Cubic Fe4Co8Ga3Si from first principles

This crystal was derived from FeCo2Ge (Fm-3m) by replacing 25% of the Ge by Si in an ordered pattern, then replacing Ge by Ga.

VASP relaxed the cell in r2SCAN, with PBE PAW potentials (Si, Fe, Co, Ga_d), a 500 eV cutoff, Gaussian smearing of 0.1 eV. That geometry also served for MS1 (VASP). A copy was also relaxed with PBEsol (VASP) and the machine-learned potential PET-OMat-S.

Computing times, on virtual CPUs of a shared AMD EPYC server
Method | k-points | One run
r2SCAN (VASP) | 5×5×5 | not given
PBEsol (VASP) | 5×5×5 | not given
MS1 (VASP) | 5×5×5 | not given
PET-OMat-S | n/a | under 1 s on 1 CPU
PBEsol+DMFT (w2dynamics) | 8×8×8 | 12 min on 16 CPUs
One run is the wall time to compute the 16-atom cell from scratch, at fixed geometry with those k-points, plus any analysis of its bands, orbitals and charges, which differs between methods. DMFT's k-points and times are for primitive cells, which can have fewer atoms, and one run covers its bands and all the iterations of its loop.

MS1 is a meta-GGA “made simple”, with one fitted parameter. The density of states is a broadened average over interpolated bands, and can be 20% or more from the value at the Fermi level itself. The spins were started parallel, and another order may lie lower.

The crystal is cubic (Pm-3m). Its primitive cell in POSCAR format:
Fe4Co8Ga3Si
1.0
-5.6498 0 0
0 0 5.6498
0 5.6498 0
Fe Co Si Ga
4 8 1 3
Direct
0 0 0
0 0.5 0.5
0.5 0 0.5
0.5 0.5 0
0.7459 0.2541 0.2541
0.7459 0.7459 0.7459
0.2541 0.2541 0.7459
0.2541 0.7459 0.2541
0.2541 0.7459 0.7459
0.2541 0.2541 0.2541
0.7459 0.7459 0.2541
0.7459 0.2541 0.7459
0.5 0.5 0.5
0.5 0 0
0 0.5 0
0 0 0.5

Property | r2SCAN | PBEsol | PET-OMat-S | MS1
Formation energy (eV/atom) | −0.331 | −0.292 | −0.268 | n/a
Spin moment per atom (μB) | 1.32 | 1.29 | n/a | 1.31
Volume per atom (Å³) | 11.27 | 11.08 | 11.58 | n/a
Bulk modulus (GPa) | n/a | n/a | 192 | n/a
Density of states within 0.4 eV of E_F (states/eV per atom) | 0.34 | 0.66 | n/a | 0.27

It has no band gap in r2SCAN. Dynamical mean-field theory (PBEsol+DMFT in w2dynamics; U = 7.3 eV and J = 0.88 eV on Co d; U = 6.6 eV and J = 0.82 eV on Fe d) describes the paramagnet at 600 K. Such results depend on U and J. The paramagnet is a bad metal, in which d electrons of Fe scatter too strongly to form quasiparticles, so it has no mass enhancement. It has unscreened d moments of up to 2.6 μB.

At 0 K, PET-OMat-S finds no imaginary vibration at the zone centre.